Tetragonal La6CuAuGa4 from first principles

This crystal was derived from La3AuGa2 (P4/mmm) by replacing 50% of the Au by Cu in an ordered pattern.

How was it computed?
We optimised the atoms and lattice with plane-wave r2SCAN, keeping the symmetry. For comparison we relaxed it with the hybrid HSE06 and PBEsol.

Computing times, on virtual CPUs of a shared AMD EPYC server
Method | k-points | One run
r2SCAN | 6×6×6 | 1.7 min on 1 CPU
PBEsol | 6×6×6 | 54 s on 1 CPU
r2SCAN+SOC | 6×6×6 | 1.9 min on 4 CPUs
HSE06 | 6×6×6 | 91 s on 16 CPUs
HISS | 6×6×6 | 81 s on 16 CPUs
One run is the wall time to compute the 12-atom cell from scratch, at fixed geometry with those k-points, plus any analysis of its bands, orbitals and charges, which differs between methods.

HSE06 tends to make a metal's bands too wide and its moments too large, so a GGA is often nearer to measurement. The density of states is a broadened average over interpolated bands, and can be 20% or more from the value at the Fermi level itself.

What does the calculation predict?
Property | Method and value
Formation energy (eV/atom) | r2SCAN gives −0.564, HSE06 gives −0.570, PBEsol gives −0.499
Volume per atom (Å³) | r2SCAN gives 26.52, HSE06 gives 26.74, PBEsol gives 25.21
Bulk modulus (GPa) | HSE06 gives 55, PBEsol gives 60
Density of states within 0.4 eV of E_F (states/eV per atom) | r2SCAN gives 0.78, HSE06 gives 0.65, PBEsol gives 0.84
Shear modulus (GPa) | HSE06 gives 27, PBEsol gives 17
Debye temperature from elasticity (K) | HSE06 gives 215, PBEsol gives 171

It has no band gap in r2SCAN. It has none in HSE06 or HISS either.

What is known of its stability?
At 0 K, r2SCAN finds no imaginary vibration at the zone centre, though the machine-learned potential PET-OMat-S finds a vibration that is very soft or unstable.

Where are the atoms?
data_La6CuAuGa4
_symmetry_space_group_name_H-M 'I4/mmm'
_symmetry_Int_Tables_number 139
_cell_length_a 5.215
_cell_length_b 5.215
_cell_length_c 23.401
_cell_angle_alpha 90
_cell_angle_beta 90
_cell_angle_gamma 90
loop_
_atom_site_label
_atom_site_fract_x
_atom_site_fract_y
_atom_site_fract_z
Ga1 0 0 0.3367
Ga2 0 0 0.1644
La1 0 0.5 0.25
La2 0 0.5 0.0815
Cu1 0 0 0.5
Au1 0 0 0